Trigonal PbGe12Si3 from first principles

PbGe12Si3 was built from SnGe12Si3 (P3m1; itself made from Ge by substitution) by replacing Sn by Pb.

Structure relaxed by r2SCAN in our DFT code. Relaxed separately: the machine-learned potential PET-OMAD-S and BEEF-vdW (VASP).

Computing times, on virtual CPUs of a shared AMD EPYC server
Method | k-points | One run
r2SCAN (our DFT code) | 10×10×1 | 94 s on 1 CPU
BEEF-vdW (VASP) | 10×10×1 | not given
SCAN (VASP) | 10×10×1 | not given
HSE06 (our DFT code) | 10×10×1 | 82 s on 8 CPUs
HISS (our DFT code) | 10×10×1 | 82 s on 8 CPUs
PET-OMAD-S | n/a | under 1 s on 1 CPU
One run is the wall time to compute the 16-atom cell from scratch, at fixed geometry with those k-points, plus any analysis of its bands, orbitals and charges, which differs between methods.

BEEF-vdW is a GGA with nonlocal correlation for dispersion forces, fitted with surface chemistry in mind. The density of states is a broadened average over interpolated bands, and can be 20% or more from the value at the Fermi level itself.

data_PbGe12Si3
_symmetry_space_group_name_H-M 'P3m1'
_symmetry_Int_Tables_number 156
_cell_length_a 4.014
_cell_length_b 4.014
_cell_length_c 26.626
_cell_angle_alpha 90
_cell_angle_beta 90
_cell_angle_gamma 120
loop_
_atom_site_label
_atom_site_fract_x
_atom_site_fract_y
_atom_site_fract_z
Si1 0 0 0.2874
Si2 0 0 0.0445
Si3 0.6667 0.3333 0.9252
Ge1 0 0 0.1974
Ge2 0.3333 0.6667 0.1664
Ge3 0.6667 0.3333 0.3161
Ge4 0.6667 0.3333 0.4085
Ge5 0.3333 0.6667 0.0733
Ge6 0 0 0.7112
Ge7 0 0 0.8032
Ge8 0 0 0.9543
Ge9 0 0 0.5564
Ge10 0.3333 0.6667 0.6805
Ge11 0.6667 0.3333 0.8342
Ge12 0.3333 0.6667 0.5871
Pb1 0 0 0.4544

At 0 K, r2SCAN finds no imaginary vibration at the zone centre, though PET-OMAD-S finds a vibration that is very soft or unstable. In r2SCAN it is unstable against its elements.

Property | r2SCAN | PET-OMAD-S | BEEF-vdW
Formation energy (eV/atom) | 0.081 | 0.073 | 0.097
Volume per atom (Å³) | 23.22 | 23.13 | 24.53
Bulk modulus (GPa) | n/a | 63 | n/a
Density of states within 0.4 eV of E_F (states/eV per atom) | 0.11 | n/a | 0.13

It has no band gap in r2SCAN, and the states at the Fermi level are mainly Ge p and Ge s.